AgWP2S6 (P2/c)

AgWP2S6 was modelled from AgCrP2S6 (P2/c) by replacing Cr by W.

VASP relaxed the cell in r2SCAN+rVV10, with PBE PAW potentials (P, S, Ag, W_sv), a 450 eV cutoff, Gaussian smearing of 0.1 eV. A copy was also relaxed with rev-vdW-DF2 (VASP).

Computing times, on virtual CPUs of a shared Intel Xeon server
Method | k-points | One run
r2SCAN+rVV10 (VASP) | 5×3×6 | 3.9 min on 12 CPUs
rev-vdW-DF2 (VASP) | 5×3×6 | 2.1 min on 8 CPUs
rSCAN (VASP) | 5×3×6 | 2.8 min on 8 CPUs
TASK (VASP) | 5×3×6 | 2.3 min on 8 CPUs
HSE06 (VASP) | 3×2×3 | 19 min on 16 CPUs
HSE03 (VASP) | 3×2×3 | 18 min on 16 CPUs
One run is the wall time to compute the 20-atom cell from scratch, at fixed geometry with those k-points, plus any analysis of its bands, orbitals and charges, which differs between methods.

A machine-learned potential finds that this structure, once disturbed, distorts and gains at least 28 meV per atom. The formation energy's elemental references include orthorhombic P and the S8 molecule. The density of states is a broadened average over interpolated bands, and can be 20% or more from the value at the Fermi level itself. A review of the runs doubts the band gap, as a missing or small moment may come from starting with too little spin, or none.

Method | Formation energy (eV/atom) | Volume per atom (Å³) | Density of states within 0.4 eV of E_F (states/eV per atom)
r2SCAN+rVV10 | −0.408 | 19.90 | 0.14
rev-vdW-DF2 | −0.362 | 19.81 | 0.16

It has no band gap in r2SCAN+rVV10, and the states at the Fermi level are mainly W d.

The crystal is monoclinic (P2/c). Its primitive cell in extended XYZ format, in Å:
20
Lattice="-1.7129 0 -6.4091 0 11.0004 0 5.6387 0 -0.0207" pbc="T T T"
P 4.167 2.73 -1.122
P -0.241 8.27 -5.307
P 2.578 2.73 -5.318
P 1.348 8.27 -1.112
S 5.162 4.579 -1.569
S -1.236 6.421 -4.861
S 1.584 4.579 -4.871
S 2.342 6.421 -1.559
S 2.226 3.027 -1.529
S 1.699 7.973 -4.901
S -1.12 3.027 -4.891
S 5.046 7.973 -1.539
S 4.998 1.116 -1.861
S -1.072 9.884 -4.569
S 1.747 1.116 -4.58
S 2.178 9.884 -1.85
W 1.41 4.855 -0.005
W 4.229 6.146 -0.016
Ag 1.41 0.707 -0.005
Ag 4.229 10.294 -0.016